Relaxed structures: Mo2Cr

Films of Mo2Cr with (0001) faces were cut to different thicknesses. Each has the bulk's composition, and bare surfaces. Indices refer to the conventional cell of the ordered crystal (P-3m1). On the cubic axes of the simpler crystal in which Cr and Mo aren't told apart, (0001) is of the type {111}. The in-plane lattice was held at the bulk's, and all atoms relaxed.

Mo2Cr (P-3m1), relaxed in SOGGA (VASP):
{"group": "P-3m1", "cell": {"a": 4.277, "c": 2.646}, "sites": [["Cr", "1a", 0, 0, 0], ["Mo", "2d", "1/3", "2/3", 0.6695]]}

The (0001) surface of Mo2Cr (P-3m1), 5.3 Å film, relaxed in r2SCAN (VASP):
6
Lattice="4.315 0 0 -2.1575 3.7369 0 0 0 17.3975" pbc="T T F"
Mo 2.158 1.246 6.779
Cr 0 0 7.591
Mo 0 2.491 8.101
Mo 2.158 1.246 9.296
Cr 0 0 9.806
Mo 0 2.491 10.618

The (0001) surface of Mo2Cr (P-3m1), 5.3 Å film, relaxed in PBEsol (VASP):
6
Lattice="4.2862 0 0 -2.1431 3.7119 0 0 0 17.3975" pbc="T T F"
Mo 2.143 1.237 6.782
Cr 0 0 7.589
Mo 0 2.475 8.1
Mo 2.143 1.237 9.298
Cr 0 0 9.808
Mo 0 2.475 10.615

The (0001) surface of Mo2Cr (P-3m1), 5.3 Å film, relaxed in SOGGA (VASP):
6
Lattice="4.2775 0 0 -2.1387 3.7044 0 0 0 17.3975" pbc="T T F"
Mo 2.139 1.235 6.78
Cr 0 0 7.59
Mo 0 2.47 8.105
Mo 2.139 1.235 9.293
Cr 0 0 9.807
Mo 0 2.47 10.618

The (0001) surface of Mo2Cr (P-3m1), 7.9 Å film, relaxed in r2SCAN (VASP):
9
Lattice="4.315 0 0 -2.1575 3.7369 0 0 0 20.0437" pbc="T T F"
Mo 2.158 1.246 6.739
Cr 0 0 7.501
Mo 0 2.491 8.098
Mo 2.158 1.246 9.176
Cr 0 0 10.022
Mo 0 2.491 10.868
Mo 2.158 1.246 11.946
Cr 0 0 12.542
Mo 0 2.491 13.305

The (0001) surface of Mo2Cr (P-3m1), 7.9 Å film, relaxed in PBEsol (VASP):
9
Lattice="4.2862 0 0 -2.1431 3.7119 0 0 0 20.0437" pbc="T T F"
Mo 2.143 1.237 6.753
Cr 0 0 7.515
Mo 0 2.475 8.104
Mo 2.143 1.237 9.189
Cr 0 0 10.022
Mo 0 2.475 10.855
Mo 2.143 1.237 11.94
Cr 0 0 12.529
Mo 0 2.475 13.29

The (0001) surface of Mo2Cr (P-3m1), 7.9 Å film, relaxed in SOGGA (VASP):
9
Lattice="4.2775 0 0 -2.1387 3.7044 0 0 0 20.0437" pbc="T T F"
Mo 2.139 1.235 6.755
Cr 0 0 7.522
Mo 0 2.47 8.115
Mo 2.139 1.235 9.189
Cr 0 0 10.022
Mo 0 2.47 10.855
Mo 2.139 1.235 11.929
Cr 0 0 12.522
Mo 0 2.47 13.289

The (0001) surface of Mo2Cr (P-3m1), 10.6 Å film, relaxed in r2SCAN (VASP):
12
Lattice="4.315 0 0 -2.1575 3.7369 0 0 0 22.6899" pbc="T T F"
Mo 2.158 1.246 6.717
Cr 0 0 7.517
Mo 0 2.491 8.092
Mo 2.158 1.246 9.153
Cr 0 0 9.926
Mo 0 2.491 10.883
Mo 2.158 1.246 11.807
Cr 0 0 12.764
Mo 0 2.491 13.537
Mo 2.158 1.246 14.598
Cr 0 0 15.173
Mo 0 2.491 15.973

The (0001) surface of Mo2Cr (P-3m1), 10.6 Å film, relaxed in PBEsol (VASP):
12
Lattice="4.2862 0 0 -2.1431 3.7119 0 0 0 22.6899" pbc="T T F"
Mo 2.143 1.237 6.742
Cr 0 0 7.539
Mo 0 2.475 8.113
Mo 2.143 1.237 9.171
Cr 0 0 9.939
Mo 0 2.475 10.887
Mo 2.143 1.237 11.803
Cr 0 0 12.751
Mo 0 2.475 13.519
Mo 2.143 1.237 14.577
Cr 0 0 15.151
Mo 0 2.475 15.948

The (0001) surface of Mo2Cr (P-3m1), 10.6 Å film, relaxed in SOGGA (VASP):
12
Lattice="4.2775 0 0 -2.1387 3.7044 0 0 0 22.6899" pbc="T T F"
Mo 2.139 1.235 6.749
Cr 0 0 7.549
Mo 0 2.47 8.125
Mo 2.139 1.235 9.176
Cr 0 0 9.948
Mo 0 2.47 10.888
Mo 2.139 1.235 11.802
Cr 0 0 12.742
Mo 0 2.47 13.514
Mo 2.139 1.235 14.565
Cr 0 0 15.141
Mo 0 2.47 15.941

The (0001) surface of Mo2Cr (P-3m1), 13.2 Å film, relaxed in r2SCAN (VASP):
15
Lattice="4.315 0 0 -2.1575 3.7369 0 0 0 25.3361" pbc="T T F"
Mo 2.158 1.246 6.702
Cr 0 0 7.494
Mo 0 2.491 8.073
Mo 2.158 1.246 9.145
Cr 0 0 9.948
Mo 0 2.491 10.885
Mo 2.158 1.246 11.79
Cr 0 0 12.668
Mo 0 2.491 13.546
Mo 2.158 1.246 14.451
Cr 0 0 15.388
Mo 0 2.491 16.191
Mo 2.158 1.246 17.263
Cr 0 0 17.842
Mo 0 2.491 18.634

The (0001) surface of Mo2Cr (P-3m1), 13.2 Å film, relaxed in PBEsol (VASP):
15
Lattice="4.2862 0 0 -2.1431 3.7119 0 0 0 25.3361" pbc="T T F"
Mo 2.143 1.237 6.739
Cr 0 0 7.527
Mo 0 2.475 8.106
Mo 2.143 1.237 9.173
Cr 0 0 9.967
Mo 0 2.475 10.9
Mo 2.143 1.237 11.794
Cr 0 0 12.668
Mo 0 2.475 13.542
Mo 2.143 1.237 14.437
Cr 0 0 15.369
Mo 0 2.475 16.163
Mo 2.143 1.237 17.23
Cr 0 0 17.809
Mo 0 2.475 18.597

The (0001) surface of Mo2Cr (P-3m1), 13.2 Å film, relaxed in SOGGA (VASP):
15
Lattice="4.2775 0 0 -2.1387 3.7044 0 0 0 25.3361" pbc="T T F"
Mo 2.139 1.235 6.749
Cr 0 0 7.541
Mo 0 2.47 8.121
Mo 2.139 1.235 9.182
Cr 0 0 9.977
Mo 0 2.47 10.903
Mo 2.139 1.235 11.796
Cr 0 0 12.668
Mo 0 2.47 13.54
Mo 2.139 1.235 14.433
Cr 0 0 15.359
Mo 0 2.47 16.154
Mo 2.139 1.235 17.215
Cr 0 0 17.795
Mo 0 2.47 18.587
